Relaxed structures: HfO2

One point defect at a time was put into a sheet of HfO2: O vacancy; Hf vacancy. The perfect cell has 36 atoms. Its lattice was held, and the atoms relaxed.

A sheet of HfO2, relaxed in PBE (GPAW):
36
Lattice="9.7616 -5.6359 0 0 11.2717 0 0 0 15.3926" pbc="T T F"
O 8.135 -4.697 6.724
O 3.254 -1.879 6.724
O 6.508 -1.879 6.724
O 1.627 0.939 6.724
O 4.881 0.939 6.724
O 8.135 0.939 6.724
O 0 3.757 6.724
O 3.254 3.757 6.724
O 6.508 3.757 6.724
O 1.627 6.575 6.724
O 4.881 6.575 6.724
O 0 9.393 6.724
Hf 4.881 -2.818 7.696
Hf 8.135 -2.818 7.696
Hf 0 0 7.696
Hf 3.254 0 7.696
Hf 6.508 0 7.696
Hf 1.627 2.818 7.696
Hf 4.881 2.818 7.696
Hf 8.135 2.818 7.696
Hf 0 5.636 7.696
Hf 3.254 5.636 7.696
Hf 6.508 5.636 7.696
Hf 1.627 8.454 7.696
O 6.508 -3.757 8.668
O 1.627 -0.939 8.668
O 4.881 -0.939 8.668
O 8.135 -0.939 8.668
O 0 1.879 8.668
O 3.254 1.879 8.668
O 6.508 1.879 8.668
O 1.627 4.697 8.668
O 4.881 4.697 8.668
O 8.135 4.697 8.668
O 0 7.514 8.668
O 3.254 7.514 8.668

A neutral O vacancy in a sheet of HfO2, 36-atom cell, relaxed in PBE (GPAW):
35
Lattice="9.7616 -5.6359 0 0 11.2717 0 0 0 15.3926" pbc="T T F"
O 3.263 -1.857 6.728
O 6.507 -1.878 6.708
O 4.867 0.921 6.728
O 8.135 0.939 6.724
O 0.023 3.754 6.728
O 3.231 3.754 6.728
O 6.508 3.758 6.708
O 9.753 3.778 6.728
O 1.627 6.574 6.708
O 4.881 6.575 6.724
O 8.149 6.557 6.728
Hf 4.885 -2.818 7.698
Hf 8.137 -2.819 7.651
Hf 3.259 -0.003 7.747
Hf 6.51 -0.004 7.698
Hf 1.627 2.824 7.747
Hf 4.878 2.817 7.651
Hf 8.13 2.818 7.698
Hf 0.002 5.64 7.698
Hf 3.252 5.64 7.698
Hf 6.505 5.632 7.698
Hf 9.757 5.633 7.747
Hf 1.627 8.457 7.651
O 6.519 -3.757 8.654
O 4.908 -0.955 8.694
O 1.627 -0.939 8.667
O 8.14 -0.95 8.654
O 0 1.879 8.667
O 3.254 1.879 8.667
O 6.496 1.879 8.654
O 1.627 4.728 8.694
O 4.876 4.686 8.654
O 8.108 4.681 8.694
O 0.006 7.524 8.654
O 3.248 7.524 8.654

A neutral Hf vacancy in a sheet of HfO2, 36-atom cell, spin-polarized, relaxed in PBE (GPAW):
35
Lattice="9.7616 -5.6359 0 0 11.2717 0 0 0 15.3926" pbc="T T F"
O 7.969 -4.601 6.641
O 1.793 1.035 6.641
O 0 9.202 6.641
O 3.264 -1.884 6.706
O 6.5 -1.874 6.727
O 4.889 0.943 6.727
O 8.134 0.93 6.727
O 0 3.768 6.706
O 3.261 3.762 6.727
O 6.498 3.752 6.706
O 1.627 6.566 6.727
O 4.873 6.579 6.727
Hf 8.155 -2.853 7.696
Hf 4.881 -2.818 7.696
Hf 3.214 0 7.696
Hf 6.508 0 7.696
Hf 1.607 2.783 7.696
Hf 4.881 2.818 7.696
Hf 8.155 2.853 7.696
Hf 0 5.636 7.696
Hf 3.254 5.636 7.696
Hf 6.548 5.636 7.696
Hf 1.607 8.489 7.696
O 6.498 -3.752 8.687
O 4.889 -0.943 8.665
O 8.134 -0.93 8.665
O 3.264 1.884 8.687
O 6.5 1.874 8.665
O 1.627 4.705 8.665
O 4.873 4.693 8.665
O 0 7.503 8.687
O 3.261 7.51 8.665
O 1.793 -1.035 8.752
O 0 2.07 8.752
O 7.969 4.601 8.752
